Relaxed structures: Ca2PtNi3

In Ca2PtNi3, every Ni atom was replaced by Cu, Rh or Au. Each began in the structure of Ca2PtNi3, and the atoms and the lattice relaxed within its symmetry.

Ca2PtNi3 (R-3m), relaxed in LDA (VASP):
{"group": "R-3m", "cell": {"a": 4.988, "c": 12.597}, "sites": [["Ca", "6c", 0, 0, 0.3766], ["Ni", "9d", 0, 0.5, 0.5], ["Pt", "3a", 0, 0, 0]]}

Ca2PtNi3 (R-3m), relaxed in r2SCAN-L (VASP):
{"group": "R-3m", "cell": {"a": 5.095, "c": 12.932}, "sites": [["Ca", "6c", 0, 0, 0.3768], ["Ni", "9d", 0, 0.5, 0.5], ["Pt", "3a", 0, 0, 0]]}

Ca2PtNi3 (R-3m), relaxed in r2SCAN+SOC (our DFT code):
{"group": "R-3m", "cell": {"a": 5.079, "c": 12.798}, "sites": [["Ca", "6c", 0, 0, 0.3763], ["Ni", "9d", 0, 0.5, 0.5], ["Pt", "3a", 0, 0, 0]]}

Ca2PtCu3 (R-3m), relaxed in PBEsol (our DFT code):
{"group": "R-3m", "cell": {"a": 5.171, "c": 13.061}, "sites": [["Ca", "6c", 0, 0, 0.3743], ["Cu", "9d", 0, 0.5, 0.5], ["Pt", "3a", 0, 0, 0]]}

Ca2PtCu3 (R-3m), relaxed in r2SCAN+SOC (our DFT code):
{"group": "R-3m", "cell": {"a": 5.213, "c": 13.13}, "sites": [["Ca", "6c", 0, 0, 0.374], ["Cu", "9d", 0, 0.5, 0.5], ["Pt", "3a", 0, 0, 0]]}

Ca2PtCu3 (R-3m), relaxed in HSE06 (our DFT code):
{"group": "R-3m", "cell": {"a": 5.293, "c": 13.273}, "sites": [["Ca", "6c", 0, 0, 0.3734], ["Cu", "9d", 0, 0.5, 0.5], ["Pt", "3a", 0, 0, 0]]}

Ca2PtRh3 (R-3m), relaxed in r2SCAN+SOC (our DFT code):
{"group": "R-3m", "cell": {"a": 5.311, "c": 13.122}, "sites": [["Ca", "6c", 0, 0, 0.3757], ["Pt", "3a", 0, 0, 0], ["Rh", "9d", 0, 0.5, 0.5]]}

Ca2PtAu3 (R-3m), relaxed in PBEsol (our DFT code):
{"group": "R-3m", "cell": {"a": 5.511, "c": 13.622}, "sites": [["Au", "9d", 0, 0.5, 0.5], ["Ca", "6c", 0, 0, 0.373], ["Pt", "3a", 0, 0, 0]]}

Ca2PtAu3 (R-3m), relaxed in LDA (VASP):
{"group": "R-3m", "cell": {"a": 5.461, "c": 13.512}, "sites": [["Au", "9d", 0, 0.5, 0.5], ["Ca", "6c", 0, 0, 0.373], ["Pt", "3a", 0, 0, 0]]}

Ca2PtAu3 (R-3m), relaxed in r2SCAN-L (VASP):
{"group": "R-3m", "cell": {"a": 5.608, "c": 13.791}, "sites": [["Au", "9d", 0, 0.5, 0.5], ["Ca", "6c", 0, 0, 0.3727], ["Pt", "3a", 0, 0, 0]]}

Ca2PtAu3 (R-3m), relaxed in r2SCAN+SOC (our DFT code):
{"group": "R-3m", "cell": {"a": 5.541, "c": 13.663}, "sites": [["Au", "9d", 0, 0.5, 0.5], ["Ca", "6c", 0, 0, 0.3729], ["Pt", "3a", 0, 0, 0]]}

Ca2PtAu3 (R-3m), relaxed in HSE06 (our DFT code):
{"group": "R-3m", "cell": {"a": 5.569, "c": 13.817}, "sites": [["Au", "9d", 0, 0.5, 0.5], ["Ca", "6c", 0, 0, 0.3728], ["Pt", "3a", 0, 0, 0]]}

Ca2PtAu3 (R-3m), held on the lattice of Ca2PtNi3, relaxed in r2SCAN (our DFT code):
{"group": "R-3m", "cell": {"a": 5.074, "c": 12.846}, "sites": [["Au", "9d", 0, 0.5, 0.5], ["Ca", "6c", 0, 0, 0.3733], ["Pt", "3a", 0, 0, 0]]}

Ca2PtAu3 (R-3m), held on the lattice of Ca2PtNi3, relaxed in PBEsol (our DFT code):
{"group": "R-3m", "cell": {"a": 5.047, "c": 12.727}, "sites": [["Au", "9d", 0, 0.5, 0.5], ["Ca", "6c", 0, 0, 0.3732], ["Pt", "3a", 0, 0, 0]]}

Ca2PtAu3 (R-3m), held on the lattice of Ca2PtNi3, relaxed in r2SCAN+SOC (our DFT code):
{"group": "R-3m", "cell": {"a": 5.079, "c": 12.798}, "sites": [["Au", "9d", 0, 0.5, 0.5], ["Ca", "6c", 0, 0, 0.3733], ["Pt", "3a", 0, 0, 0]]}

Ca2PtAu3 (R-3m), held on the lattice of Ca2PtNi3, relaxed in HSE06 (our DFT code):
{"group": "R-3m", "cell": {"a": 5.11, "c": 12.811}, "sites": [["Au", "9d", 0, 0.5, 0.5], ["Ca", "6c", 0, 0, 0.3733], ["Pt", "3a", 0, 0, 0]]}
